Relaxed structures: AcTlSe2

Films of AcTlSe2 with (11-20) faces were cut to different thicknesses. Each has the bulk's composition, and bare surfaces. Indices refer to the conventional cell of the ordered crystal (R-3m). The in-plane lattice was held at the bulk's, and all atoms relaxed.

The (11-20) surface of AcTlSe2 (R-3m), 4.5 Å film, relaxed in HSE06:
8
Lattice="8.1358 0.035 0 -2.5885 7.4627 0 0 0 15.2514" pbc="T T F"
Se 1.572 1.731 6.629
Tl -1.294 3.731 6.598
Se 3.975 5.767 6.629
Ac 4.068 0.018 6.87
Ac 2.774 3.749 8.382
Se 5.269 2.036 8.622
Se 0.278 5.462 8.622
Tl 0 0 8.654

The (11-20) surface of AcTlSe2 (R-3m), 4.5 Å film, relaxed in PBEsol:
8
Lattice="7.9333 0 0 -2.5558 7.3685 0 0 0 15.2514" pbc="T T F"
Se 1.494 1.731 6.644
Tl -1.278 3.684 6.604
Se 3.883 5.637 6.644
Ac 3.967 0 6.812
Ac 2.689 3.684 8.44
Tl 0 0 8.647
Se 5.161 1.953 8.607
Se 0.217 5.415 8.607

The (11-20) surface of AcTlSe2 (R-3m), 4.5 Å film, relaxed in r2SCAN:
8
Lattice="8.1001 0.0182 0 -2.5926 7.4746 0 0 0 15.2514" pbc="T T F"
Se 1.546 1.735 6.642
Tl -1.296 3.737 6.585
Se 3.962 5.758 6.642
Ac 4.05 0.009 6.84
Ac 2.754 3.746 8.411
Se 5.258 2.021 8.61
Se 0.249 5.472 8.61
Tl 0 0 8.666

The (11-20) surface of AcTlSe2 (R-3m), 6.8 Å film, relaxed in HSE06:
12
Lattice="8.1358 0.035 0 -2.5885 7.4627 0 0 0 17.5028" pbc="T T F"
Se 1.742 1.836 6.545
Se 3.806 5.662 6.545
Ac 4.068 0.018 6.648
Tl -1.294 3.731 6.604
Tl 0 0 8.751
Se 5.318 1.839 8.751
Ac 2.774 3.749 8.751
Se 0.229 5.658 8.751
Ac 4.068 0.018 10.855
Tl -1.294 3.731 10.898
Se 1.742 1.836 10.958
Se 3.806 5.662 10.958

The (11-20) surface of AcTlSe2 (R-3m), 6.8 Å film, relaxed in PBEsol:
12
Lattice="7.9333 0 0 -2.5558 7.3685 0 0 0 17.5028" pbc="T T F"
Ac 3.967 0 6.639
Se 1.645 1.802 6.573
Se 3.732 5.566 6.573
Tl -1.278 3.684 6.671
Tl 0 0 8.751
Se 5.201 1.774 8.751
Ac 2.689 3.684 8.751
Se 0.176 5.595 8.751
Tl -1.278 3.684 10.832
Ac 3.967 0 10.863
Se 1.645 1.802 10.93
Se 3.732 5.566 10.93

The (11-20) surface of AcTlSe2 (R-3m), 6.8 Å film, relaxed in r2SCAN:
12
Lattice="8.1001 0.0182 0 -2.5926 7.4746 0 0 0 17.5028" pbc="T T F"
Se 1.716 1.833 6.543
Se 3.792 5.66 6.543
Ac 4.05 0.009 6.627
Tl -1.296 3.737 6.628
Tl 0 0 8.751
Se 5.301 1.83 8.751
Ac 2.754 3.746 8.751
Se 0.207 5.663 8.751
Ac 4.05 0.009 10.876
Tl -1.296 3.737 10.875
Se 1.716 1.833 10.96
Se 3.792 5.66 10.96

The (11-20) surface of AcTlSe2 (R-3m), 9.0 Å film, relaxed in HSE06:
16
Lattice="8.1358 0.035 0 -2.5885 7.4627 0 0 0 19.7542" pbc="T T F"
Se 1.649 1.81 6.559
Se 3.898 5.687 6.559
Ac 4.068 0.018 6.664
Tl -1.294 3.731 6.722
Tl 0 0 8.535
Ac 2.774 3.749 8.575
Se 5.232 1.811 8.688
Se 0.315 5.687 8.688
Se 1.609 1.955 11.066
Se 3.938 5.542 11.066
Ac 4.068 0.018 11.179
Tl -1.294 3.731 11.22
Tl 0 0 13.032
Ac 2.774 3.749 13.09
Se 5.193 1.956 13.195
Se 0.355 5.542 13.195

The (11-20) surface of AcTlSe2 (R-3m), 9.0 Å film, relaxed in PBEsol:
16
Lattice="7.9333 0 0 -2.5558 7.3685 0 0 0 19.7542" pbc="T T F"
Se 1.557 1.772 6.613
Se 3.821 5.596 6.613
Ac 3.967 0 6.666
Tl -1.278 3.684 6.766
Tl 0 0 8.609
Ac 2.689 3.684 8.611
Se 5.125 1.756 8.703
Se 0.252 5.613 8.703
Ac 3.967 0 11.144
Se 1.53 1.929 11.051
Tl -1.278 3.684 11.145
Se 3.847 5.44 11.051
Tl 0 0 12.988
Se 5.099 1.912 13.141
Ac 2.689 3.684 13.088
Se 0.279 5.456 13.141

The (11-20) surface of AcTlSe2 (R-3m), 9.0 Å film, relaxed in r2SCAN:
16
Lattice="8.1001 0.0182 0 -2.5926 7.4746 0 0 0 19.7542" pbc="T T F"
Ac 4.05 0.009 6.64
Se 1.621 1.805 6.562
Se 3.886 5.688 6.562
Tl -1.296 3.737 6.729
Tl 0 0 8.563
Ac 2.754 3.746 8.579
Se 5.216 1.8 8.683
Se 0.292 5.693 8.683
Se 1.588 1.955 11.071
Se 3.919 5.537 11.071
Ac 4.05 0.009 11.175
Tl -1.296 3.737 11.191
Tl 0 0 13.025
Ac 2.754 3.746 13.115
Se 5.183 1.95 13.192
Se 0.325 5.543 13.192

The (11-20) surface of AcTlSe2 (R-3m), 11.3 Å film, relaxed in HSE06:
20
Lattice="8.1358 0.035 0 -2.5885 7.4627 0 0 0 22.0056" pbc="T T F"
Se 1.674 1.798 6.537
Se 3.873 5.699 6.537
Ac 4.068 0.018 6.637
Tl -1.294 3.731 6.633
Tl 0 0 8.605
Ac 2.774 3.749 8.627
Se 5.276 1.822 8.687
Se 0.271 5.676 8.687
Ac 4.068 0.018 11.003
Se 1.714 1.992 11.003
Tl -1.294 3.731 11.003
Se 3.833 5.506 11.003
Se 5.276 1.822 13.319
Se 0.271 5.676 13.319
Tl 0 0 13.401
Ac 2.774 3.749 13.379
Ac 4.068 0.018 15.369
Tl -1.294 3.731 15.373
Se 1.674 1.798 15.469
Se 3.873 5.699 15.469

The (11-20) surface of AcTlSe2 (R-3m), 11.3 Å film, relaxed in PBEsol:
20
Lattice="7.9333 0 0 -2.5558 7.3685 0 0 0 22.0056" pbc="T T F"
Se 1.584 1.762 6.598
Se 3.794 5.607 6.598
Ac 3.967 0 6.659
Tl -1.278 3.684 6.709
Tl 0 0 8.681
Se 5.167 1.771 8.719
Ac 2.689 3.684 8.66
Se 0.211 5.597 8.719
Ac 3.967 0 11.003
Se 1.619 1.945 11.003
Tl -1.278 3.684 11.003
Se 3.758 5.423 11.003
Tl 0 0 13.324
Se 5.167 1.771 13.287
Ac 2.689 3.684 13.346
Se 0.211 5.597 13.287
Ac 3.967 0 15.347
Tl -1.278 3.684 15.297
Se 1.584 1.762 15.408
Se 3.794 5.607 15.408

The (11-20) surface of AcTlSe2 (R-3m), 11.3 Å film, relaxed in r2SCAN:
20
Lattice="8.1001 0.0182 0 -2.5926 7.4746 0 0 0 22.0056" pbc="T T F"
Se 1.648 1.793 6.536
Se 3.86 5.7 6.536
Ac 4.05 0.009 6.613
Tl -1.296 3.737 6.648
Tl 0 0 8.631
Ac 2.754 3.746 8.622
Se 5.26 1.814 8.684
Se 0.247 5.679 8.684
Ac 4.05 0.009 11.003
Se 1.688 1.986 11.003
Tl -1.296 3.737 11.003
Se 3.82 5.507 11.003
Se 5.26 1.814 13.322
Se 0.247 5.679 13.322
Tl 0 0 13.375
Ac 2.754 3.746 13.384
Ac 4.05 0.009 15.393
Tl -1.296 3.737 15.357
Se 1.648 1.793 15.47
Se 3.86 5.7 15.47
